Crystal record: B12P6As3Bi2Sb (Pm)

This crystal was modelled from B4P2AsSb (Pmm2; itself made from B2PAs by substitution) by replacing 66.7% of the Sb by Bi in an ordered pattern.

We optimised the atoms and lattice with plane-wave r2SCAN in VASP, keeping the symmetry. For comparison we relaxed it with PBEsol (VASP).

Computing times, on virtual CPUs of a shared AMD EPYC server
Method | k-points | One run
r2SCAN (VASP) | 6×5×4 | not given
r2SCAN (GPAW) | 6×5×4 | 12 min on 8 CPUs
PBEsol (VASP) | 6×5×4 | not given
One run is the wall time to compute the 24-atom cell from scratch, at fixed geometry with those k-points, plus any analysis of its bands, orbitals and charges, which differs between methods.

Spin-orbit coupling is left out of the properties listed below, though the crystal holds Bi. The formation energy's elemental references include orthorhombic P.

The crystal is monoclinic (Pm). Its primitive cell in extended XYZ format, in Å:
24
Lattice="4.8334 0 -3.3861 0 6.7875 0 4.8335 0 6.7724" pbc="T T T"
B 1.206 0 0.008
B 6.048 0 3.387
B 6.034 0 -0.009
B 3.728 5.197 -1.695
B 3.766 5.243 5.075
B 3.77 5.237 1.699
B 0.947 3.394 -0.041
B 5.786 3.394 3.425
B 5.746 3.394 0.002
B 3.728 1.59 -1.695
B 3.766 1.544 5.075
B 3.77 1.551 1.699
P 4.833 5.149 6.769
P 4.846 5.156 3.392
P 4.824 5.15 -0.003
P 4.833 1.638 6.769
P 4.846 1.632 3.392
P 4.824 1.638 -0.003
As 2.435 0 -1.693
As 7.269 0 1.689
As 2.444 0 1.698
Sb 7.231 3.394 5.079
Bi 7.247 3.394 1.697
Bi 2.409 3.394 1.689

At 0 K, the machine-learned potential PET-OMAD-S finds no imaginary vibration at the zone centre.

Method | Band gap (eV) | Formation energy (eV/atom) | Volume per atom (Å³)
r2SCAN | 0.44 | 0.003 | 13.89
PBEsol | 0.14 | 0.046 | 13.75

In r2SCAN the gap is indirect. In GPAW, r2SCAN gives a band gap of 0.52 eV. The tight-binding model GFN1-xTB disagrees on the band gap, giving 1.11 eV.